Crystal record: Ba2CuAu3P8 (C2)

Ba2CuAu3P8 was derived from BaAu2P4 (Fddd) by replacing 25% of the Au by Cu in an ordered pattern.

Method
r2SCAN: meta-GGA DFT (VASP), gave the structure
HSE06: hybrid DFT (VASP), at the r2SCAN geometry
PBEsol: plane-wave DFT (GPAW), relaxed for itself
MACE-MPA-0: machine-learned potential, relaxed for itself

Computing times, on virtual CPUs of a shared Intel Xeon server
Method | k-points | One run
r2SCAN (VASP) | 5×5×5 | not given
r2SCAN (GPAW) | 5×5×5 | 30 min on 8 CPUs
PBEsol (GPAW) | 5×5×5 | 7.4 min on 8 CPUs
r2SCAN-L (VASP) | 5×5×5 | not given
HSE06 (VASP) | 3×3×3 | not given
MACE-MPA-0 | n/a | under 1 s on 1 CPU
One run is the wall time to compute the 14-atom cell from scratch, at fixed geometry with those k-points, plus any analysis of its bands, orbitals and charges, which differs between methods.

The formation energy's elemental references include orthorhombic P.

Structure
Monoclinic, C2 (No. 5), with a = 6.406 Å, b = 22.243 Å, c = 5.455 Å, β = 125.0°
P 4c (0.052, 0.1707, 0.729), 4c (0.051, 0.0782, 0.229), 4c (0.178, 0.3315, 0.724), 4c (0.164, 0.9225, 0.236)
Ba 2b (0, 0.7495, 1/2), 2a (0, 0.4963, 0)
Cu 2b (0, 0.9109, 1/2)
Au 2a (0, 0.3390, 0), 2b (0, 0.5851, 1/2), 2a (0, 0.6633, 0)

Stability
At 0 K, MACE-MPA-0 finds it unstable, with imaginary vibration at the zone centre (down to 26i cm⁻¹).

Properties
Method | Band gap (eV) | Formation energy (eV/atom) | Volume per atom (Å³) | Harmonic-mean hole mass (m_e)
r2SCAN | 0.40 | −0.536 | 22.74 | 0.23
HSE06 | 0.66 | n/a | n/a | n/a
PBEsol | 0.15 | −0.434 | 21.61 | n/a
MACE-MPA-0 | n/a | −0.425 | 23.08 | n/a

In r2SCAN the gap is indirect; the valence edge is mainly P p and Au p.